Relaxed structures: LaPd2As2

In LaPd2As2, one Pd atom in 10 was replaced by Cu, Cd or Au. All runs used one cell of 25 atoms, in which the atoms and the lattice relaxed.

Cu substituting for Pd in LaPd2As2 (I4/mmm), 1 in 10, relaxed in r2SCAN:
{"group": "I-4", "cell": {"a": 9.639, "c": 10.475}, "sites": [["As", "4f", 0, 0.5, 0.63], ["As", "8g", 0.096, 0.1935, 0.1295], ["As", "8g", 0.0988, 0.2005, 0.371], ["Cu", "2a", 0, 0, 0], ["La", "2c", 0, 0.5, 0.25], ["La", "8g", 0.1005, 0.2011, 0.748], ["Pd", "2b", 0, 0, 0.5], ["Pd", "8g", 0.0999, 0.7012, 0.9991], ["Pd", "8g", 0.1038, 0.6981, 0.4989]]}

Cu substituting for Pd in LaPd2As2 (I4/mmm), 1 in 10, relaxed in LDA:
{"group": "I-4", "cell": {"a": 9.443, "c": 10.339}, "sites": [["As", "4f", 0, 0.5, 0.6295], ["As", "8g", 0.0956, 0.1935, 0.1286], ["As", "8g", 0.0995, 0.2, 0.3713], ["Cu", "2a", 0, 0, 0], ["La", "2c", 0, 0.5, 0.25], ["La", "8g", 0.1004, 0.2009, 0.7488], ["Pd", "2b", 0, 0, 0.5], ["Pd", "8g", 0.1005, 0.7007, 0.9987], ["Pd", "8g", 0.1031, 0.698, 0.4979]]}

Cd substituting for Pd in LaPd2As2 (I4/mmm), 1 in 10, relaxed in r2SCAN:
{"group": "I-4", "cell": {"a": 9.611, "c": 10.819}, "sites": [["As", "4f", 0, 0.5, 0.6318], ["As", "8g", 0.0905, 0.2074, 0.3793], ["As", "8g", 0.1053, 0.2078, 0.1414], ["Cd", "2a", 0, 0, 0], ["La", "2c", 0, 0.5, 0.25], ["La", "8g", 0.1008, 0.2008, 0.7407], ["Pd", "2b", 0, 0, 0.5], ["Pd", "8g", 0.0938, 0.7062, 0.9995], ["Pd", "8g", 0.1092, 0.7002, 0.5162]]}

Cd substituting for Pd in LaPd2As2 (I4/mmm), 1 in 10, relaxed in LDA:
{"group": "I-4", "cell": {"a": 9.411, "c": 10.668}, "sites": [["As", "4f", 0, 0.5, 0.6315], ["As", "8g", 0.0928, 0.207, 0.3794], ["As", "8g", 0.1041, 0.2093, 0.1404], ["Cd", "2a", 0, 0, 0], ["La", "2c", 0, 0.5, 0.25], ["La", "8g", 0.1004, 0.1996, 0.7431], ["Pd", "2b", 0, 0, 0.5], ["Pd", "8g", 0.0952, 0.7055, 0.9965], ["Pd", "8g", 0.1068, 0.6994, 0.5125]]}

Au substituting for Pd in LaPd2As2 (I4/mmm), 1 in 10, relaxed in r2SCAN:
{"group": "I-4", "cell": {"a": 9.687, "c": 10.541}, "sites": [["As", "4f", 0, 0.5, 0.6307], ["As", "8g", 0.0985, 0.2001, 0.3723], ["As", "8g", 0.1032, 0.2063, 0.1331], ["Au", "2a", 0, 0, 0], ["La", "2c", 0, 0.5, 0.25], ["La", "8g", 0.0996, 0.2002, 0.7492], ["Pd", "2b", 0, 0, 0.5], ["Pd", "8g", 0.0996, 0.7008, 0.5046], ["Pd", "8g", 0.1002, 0.698, 0.9999]]}

Au substituting for Pd in LaPd2As2 (I4/mmm), 1 in 10, relaxed in LDA:
{"group": "I-4", "cell": {"a": 9.492, "c": 10.405}, "sites": [["As", "4f", 0, 0.5, 0.6301], ["As", "8g", 0.0984, 0.2006, 0.3731], ["As", "8g", 0.1033, 0.2067, 0.1328], ["Au", "2a", 0, 0, 0], ["La", "2c", 0, 0.5, 0.25], ["La", "8g", 0.0996, 0.1997, 0.7494], ["Pd", "2b", 0, 0, 0.5], ["Pd", "8g", 0.0997, 0.7007, 0.5046], ["Pd", "8g", 0.0998, 0.699, 0.9994]]}
